Relaxed structures: Sr3Se2Te

In Sr3Se2Te, every Sr atom was replaced by Ca or Ba. Each began in the structure of Sr3Se2Te, and the atoms and the lattice relaxed within its symmetry.

Sr3Se2Te (P-3m1), relaxed in PBEsol+D3 (GPAW):
{"group": "P-3m1", "cell": {"a": 4.447, "c": 10.912}, "sites": [["Se", "2d", "1/3", "2/3", 0.8402], ["Sr", "1a", 0, 0, 0], ["Sr", "2d", "1/3", "2/3", 0.3193], ["Te", "1b", 0, 0, 0.5]]}

Sr3Se2Te (P-3m1), relaxed in SOGGA (VASP):
{"group": "P-3m1", "cell": {"a": 4.464, "c": 10.976}, "sites": [["Se", "2d", "1/3", "2/3", 0.8401], ["Sr", "1a", 0, 0, 0], ["Sr", "2d", "1/3", "2/3", 0.3194], ["Te", "1b", 0, 0, 0.5]]}

Ca3Se2Te (P-3m1), relaxed in PBEsol+D3 (GPAW):
{"group": "P-3m1", "cell": {"a": 4.223, "c": 10.362}, "sites": [["Ca", "1a", 0, 0, 0], ["Ca", "2d", "1/3", "2/3", 0.3185], ["Se", "2d", "1/3", "2/3", 0.8404], ["Te", "1b", 0, 0, 0.5]]}

Ca3Se2Te (P-3m1), relaxed in SOGGA (VASP):
{"group": "P-3m1", "cell": {"a": 4.237, "c": 10.416}, "sites": [["Ca", "1a", 0, 0, 0], ["Ca", "2d", "1/3", "2/3", 0.3183], ["Se", "2d", "1/3", "2/3", 0.8405], ["Te", "1b", 0, 0, 0.5]]}

Ba3Se2Te (P-3m1), relaxed in PBEsol+D3 (GPAW):
{"group": "P-3m1", "cell": {"a": 4.694, "c": 11.53}, "sites": [["Ba", "1a", 0, 0, 0], ["Ba", "2d", "1/3", "2/3", 0.3199], ["Se", "2d", "1/3", "2/3", 0.8399], ["Te", "1b", 0, 0, 0.5]]}

Ba3Se2Te (P-3m1), relaxed in SOGGA (VASP):
{"group": "P-3m1", "cell": {"a": 4.7, "c": 11.552}, "sites": [["Ba", "1a", 0, 0, 0], ["Ba", "2d", "1/3", "2/3", 0.3199], ["Se", "2d", "1/3", "2/3", 0.8399], ["Te", "1b", 0, 0, 0.5]]}

Ba3Se2Te (P-3m1), held on the lattice of Sr3Se2Te, relaxed in r2SCAN (VASP):
{"group": "P-3m1", "cell": {"a": 4.537, "c": 11.147}, "sites": [["Ba", "1a", 0, 0, 0], ["Ba", "2d", "1/3", "2/3", 0.3189], ["Se", "2d", "1/3", "2/3", 0.8403], ["Te", "1b", 0, 0, 0.5]]}

Ba3Se2Te (P-3m1), held on the lattice of Sr3Se2Te, relaxed in PBEsol (Quantum ESPRESSO):
{"group": "P-3m1", "cell": {"a": 4.472, "c": 10.992}, "sites": [["Ba", "1a", 0, 0, 0], ["Ba", "2d", "1/3", "2/3", 0.319], ["Se", "2d", "1/3", "2/3", 0.8402], ["Te", "1b", 0, 0, 0.5]]}

Ba3Se2Te (P-3m1), held on the lattice of Sr3Se2Te, relaxed in PBEsol+D3 (GPAW):
{"group": "P-3m1", "cell": {"a": 4.447, "c": 10.912}, "sites": [["Ba", "1a", 0, 0, 0], ["Ba", "2d", "1/3", "2/3", 0.3189], ["Se", "2d", "1/3", "2/3", 0.8402], ["Te", "1b", 0, 0, 0.5]]}

Ba3Se2Te (P-3m1), held on the lattice of Sr3Se2Te, relaxed in SOGGA (VASP):
{"group": "P-3m1", "cell": {"a": 4.464, "c": 10.976}, "sites": [["Ba", "1a", 0, 0, 0], ["Ba", "2d", "1/3", "2/3", 0.3189], ["Se", "2d", "1/3", "2/3", 0.8402], ["Te", "1b", 0, 0, 0.5]]}
